Fe3Sb (Pm-3m)

Fe3Sb was derived from Ni3Si (Pm-3m) by replacing Ni by Fe, then replacing Si by Sb.

How was it computed?
We optimised the atoms and lattice with plane-wave PBE in ABINIT, keeping the symmetry. For comparison we relaxed it with the machine-learned potential PET-OMat-S.

Computing times, on virtual CPUs of a shared server
Method | k-points | One run
PBE (ABINIT) | 10×10×10 | 4.2 min on 16 CPUs
PET-OMat-S | n/a | under 1 s on 1 CPU
One run is the wall time to compute the 4-atom cell from scratch, at fixed geometry with those k-points, plus any analysis of its bands, orbitals and charges, which differs between methods.

The density of states is a broadened average over interpolated bands, and can be 20% or more from the value at the Fermi level itself. The Fermi velocity is from interpolated bands, which at times puts it 10 to 20% too low. The spins were started parallel, and another order may lie lower.

Where are the atoms?
The crystal is cubic (Pm-3m). Its primitive cell in POSCAR format:
Fe3Sb
1.0
3.8596 0 0
0 3.8596 0
0 0 3.8596
Sb Fe
1 3
Direct
0 0 0
0 0.5 0.5
0.5 0.5 0
0.5 0 0.5

What is known of its stability?
At 0 K, PBE in the program GPAW finds no imaginary vibration at the zone centre. In PBE it is unstable against its elements.

What does the calculation predict?
Property | PBE | PET-OMat-S
Formation energy (eV/atom) | 0.134 | 0.133
Spin moment per atom (μB) | 2.00 | n/a
Volume per atom (Å³) | 14.37 | 13.65
Bulk modulus (GPa) | n/a | 95
Density of states at E_F (states/eV per atom) | 0.71 | n/a
Shear modulus (GPa) | n/a | 52
Debye temperature from elasticity (K) | n/a | 336
Highest phonon at Γ (cm⁻¹) | n/a | 248
Mean Fermi velocity (10⁵ m/s) | 3.8 | n/a

It has no band gap in PBE, and the states at the Fermi level are mainly Fe d. In GPAW, PBE gives a density of states at E_F of 0.86 states/eV per atom and a mean Fermi velocity of 3.3 × 10⁵ m/s.